CaMn4O9 (P4/n)

The starting structure is that of CaV4O9 (P4/n), with V replaced by Mn.

VASP relaxed the atoms and the lattice in PBE+U, with PBE PAW potentials (O, Ca_pv, Mn_pv), a 520 eV cutoff, Gaussian smearing of 0.05 eV, U = 3.9 eV on Mn d and 3×3×5 k-points along the computed cell's own vectors. r2SCAN was run once at that geometry, with no U, from the same starting spins. The spins are collinear and spin–orbit coupling is left out, so no moment has an orbital part. An atom's moment is the part within a sphere round it, so the atoms' moments needn't add up to the cell's. In a test, such moments on V to Ni lay typically 0.2 to 0.4 μB from measured ordered moments. In a test, a search of spin orders like the one below ended with antiparallel spins for three in four known antiferromagnets, and with parallel ones for seven in eight ferromagnets.

Computing times, on virtual CPUs of a shared server
Method | k-points | Work | Runs | Total CPU time
PBE+U (VASP) | 3×3×5 | 1 cell of 28 atoms, relaxed | 8 | 3.9 h
r2SCAN (VASP) | 3×3×5 | 1 cell of 28 atoms, fixed geometry | 1 | 50 min
A total includes any relaxation, mostly from another method's geometry, and further runs for band edges, spin states, other properties or references, whose cells and meshes can differ.

In a metal, r2SCAN tends to overstate moments. The PBE+U formation energy is against the pure elements, each relaxed by the same method but with no U on Mn. It includes the fitted corrections of Wang et al. (2021) that the Materials Project uses: −0.687 eV for each O and −1.668 eV for each Mn. In a test on known compounds, such values lay typically 0.05 eV per atom from measured enthalpies, and over 0.18 in one case of ten. It doesn't show whether the crystal is stable against other compounds.

Net spin moment of the 28-atom cell: PBE+U gives 24.00 μB, r2SCAN gives 24.00 μB
Formation energy: PBE+U gives −1.752 eV/atom
Volume: PBE+U gives 12.73 Å³ per atom

In PBE+U the state given has parallel spins, and no gap or one of under 0.1 eV. Its spins started with sizes of 5 μB on Mn. The crystal was first relaxed from a start with parallel spins, and two other patterns of signs were then tried at that geometry. The first state is the one given. The nearest other had antiparallel spins that cancel, and lay 78 meV per atom of Mn above it. An order that wasn't tried may lie lower. The relaxation kept the symmetry of the atoms and their starting spins. Any distortions of under 0.02 Å were then averaged out.

The crystal is tetragonal, P4/n (No. 85, origin choice 1), with a = 8.558 Å, c = 4.865 Å. These and the sites are of the conventional cell, and the computed one has 28 atoms.

Element | Site | Position | Spin moment in PBE+U (μB) | Spin moment in r2SCAN (μB)
O | 2b | 0, 0, 1/2 | −0.12 | −0.03
O | 8g | 0.2583, 0.0755, 0.0537 | −0.23 | 0.06
O | 8g | 0.1059, 0.2916, 0.4718 | −0.15 | −0.05
Ca | 2c | 0, 1/2, 0.1282 | 0.06 | 0.06
Mn | 8g | 0.2148, 0.0910, 0.3943 | 3.35 | 2.90